Relaxed structures: TiO2

The amount of Ge in TiO2 was varied, by putting it in place of one O atom (3-fold site) in cells of 24 and 12 atoms. In each cell the atoms and the lattice relaxed.

Ge substituting for O (3-fold site) in TiO2 (P21/c), 6.25% Ge, spin-polarized, relaxed in r2SCAN:
24
Lattice="4.0914 -0.0623 4.9152 -5.1588 5.0486 0.0758 -4.9302 -4.8202 0.0157" pbc="T T T"
O -4.853 -1.066 0.171
O -4.84 3.808 0.241
O -3.007 1.487 0.503
O -2.924 -3.234 0.873
Ti -1.356 -2.137 1.078
Ti -6.346 -1.986 1.094
Ti 0.728 0.232 1.415
Ti -4.244 0.337 1.495
O -2.496 -0.775 1.723
O -7.507 -0.746 1.76
O -0.875 1.305 2.322
O -5.711 1.452 2.408
O -0.184 -1.163 2.629
O -5.152 -1.141 2.564
O -3.511 0.924 3.239
Ti -6.56 -0.196 3.545
Ti -1.799 -0.2 3.455
Ge -3.078 -3.556 3.669
Ti -0.218 2.318 3.929
Ti -4.619 2.337 3.967
O -2.895 -1.746 4.096
O -3.046 3.45 4.253
O -0.987 -3.741 4.804
O -1.42 1.21 4.861

Ge substituting for O (3-fold site) in TiO2 (P21/c), 6.25% Ge, spin-polarized, relaxed in PBEsol (doubtful):
24
Lattice="4.0424 -0.0548 4.875 -5.1028 5.0105 0.0873 -4.8989 -4.8067 0.0315" pbc="T T T"
O -4.806 -1.091 0.151
O -4.775 3.777 0.26
O -2.976 1.475 0.514
O -2.908 -3.225 0.886
Ti -1.333 -2.121 1.081
Ti -6.301 -2.004 1.106
Ti 0.746 0.235 1.393
Ti -4.223 0.334 1.495
O -2.476 -0.776 1.716
O -7.467 -0.739 1.775
O -0.863 1.285 2.313
O -5.7 1.444 2.435
O -5.08 -1.149 2.532
O -0.174 -1.151 2.611
O -3.49 0.911 3.237
Ti -6.502 -0.246 3.524
Ti -1.798 -0.206 3.458
Ge -3.049 -3.562 3.644
Ti 0.494 -2.685 3.88
Ti -0.217 2.308 3.893
O -2.921 -1.727 4.078
O -3.027 3.421 4.235
O -1.031 -3.727 4.793
O -1.427 1.191 4.857

Ge substituting for O (3-fold site) in TiO2 (P21/c), 12.5% Ge, relaxed in r2SCAN:
12
Lattice="5.1639 -0.5493 -0.4717 -0.5519 5.1891 0.5108 -1.3926 0.6026 5.1228" pbc="T T T"
O -0.228 3.586 0.365
O 1.714 1.682 0.908
Ti 3.298 2.805 1.067
Ti 0.478 5.136 1.586
O 2.027 4.153 1.886
O 4.039 1.341 2.172
O -0.806 4.356 2.882
Ti 2.914 4.829 3.507
Ge 1.41 0.93 3.739
Ti -0.402 2.75 4.279
O 3.195 0.944 4.547
O 1.127 4.131 4.544

Ge substituting for O (3-fold site) in TiO2 (P21/c), 12.5% Ge, relaxed in PBEsol:
12
Lattice="5.1262 -0.5634 -0.4547 -0.5621 5.1813 0.4997 -1.3711 0.5996 5.0834" pbc="T T T"
O -0.224 3.568 0.357
O 1.69 1.677 0.92
Ti 3.264 2.787 1.069
Ti 0.455 5.125 1.561
O 2.017 4.157 1.843
O 4.012 1.322 2.175
O -0.797 4.348 2.873
Ti 2.882 4.791 3.487
Ge 1.391 0.94 3.703
Ti -0.414 2.755 4.251
O 3.192 0.922 4.537
O 1.128 4.095 4.493
